Relaxed structures: SnPbSeTe

A uniaxial stress strained SnPbSeTe along [0001]. Positive strain is tensile. The atoms and the rest of the lattice relaxed, so that the only stress is the imposed one.

SnPbSeTe (R3m), -1.2% uniaxial strain along [0001], relaxed in rev-vdW-DF2 (VASP):
{"group": "R3m", "cell": {"a": 4.452, "c": 21.446}, "sites": [["Pb", "3a", 0, 0, 0.9787], ["Se", "3a", 0, 0, 0.2315], ["Sn", "3a", 0, 0, 0.4901], ["Te", "3a", 0, 0, 0.7367]]}

SnPbSeTe (R3m), -2.4% uniaxial strain along [0001], relaxed in rev-vdW-DF2 (VASP):
{"group": "R3m", "cell": {"a": 4.471, "c": 21.185}, "sites": [["Pb", "3a", 0, 0, 0.9786], ["Se", "3a", 0, 0, 0.2316], ["Sn", "3a", 0, 0, 0.4902], ["Te", "3a", 0, 0, 0.7367]]}

SnPbSeTe (R3m), -3.6% uniaxial strain along [0001], relaxed in rev-vdW-DF2 (VASP):
{"group": "R3m", "cell": {"a": 4.49, "c": 20.925}, "sites": [["Pb", "3a", 0, 0, 0.9784], ["Se", "3a", 0, 0, 0.2316], ["Sn", "3a", 0, 0, 0.4903], ["Te", "3a", 0, 0, 0.7367]]}

SnPbSeTe (R3m), -3.6% uniaxial strain along [0001], other dimensions held, relaxed in rev-vdW-DF2 (VASP):
{"group": "R3m", "cell": {"a": 4.434, "c": 20.925}, "sites": [["Pb", "3a", 0, 0, 0.9795], ["Se", "3a", 0, 0, 0.7266], ["Sn", "3a", 0, 0, 0.4676], ["Te", "3a", 0, 0, 0.2213]]}
